Relaxed structures: Cu2ZnSnSe4

Hydrostatic pressure was applied to Cu2ZnSnSe4. The atoms and the lattice relaxed at each pressure.

Cu2ZnSnSe4 (I-4), at 0.5 GPa, relaxed in PBE (GPAW):
{"group": "I-4", "cell": {"a": 5.752, "c": 11.493}, "sites": [["Cu", "2a", 0, 0, 0], ["Cu", "2d", 0, 0.5, 0.75], ["Se", "8g", 0.2323, 0.2405, 0.8698], ["Sn", "2b", 0, 0, 0.5], ["Zn", "2c", 0, 0.5, 0.25]]}

Cu2ZnSnSe4 (I-4), at 1 GPa, relaxed in PBE (GPAW):
{"group": "I-4", "cell": {"a": 5.736, "c": 11.461}, "sites": [["Cu", "2a", 0, 0, 0], ["Cu", "2d", 0, 0.5, 0.75], ["Se", "8g", 0.2322, 0.2404, 0.8698], ["Sn", "2b", 0, 0, 0.5], ["Zn", "2c", 0, 0.5, 0.25]]}

Cu2ZnSnSe4 (I-4), at 2 GPa, relaxed in PBE (GPAW):
{"group": "I-4", "cell": {"a": 5.706, "c": 11.401}, "sites": [["Cu", "2a", 0, 0, 0], ["Cu", "2d", 0, 0.5, 0.75], ["Se", "8g", 0.2319, 0.24, 0.8697], ["Sn", "2b", 0, 0, 0.5], ["Zn", "2c", 0, 0.5, 0.25]]}
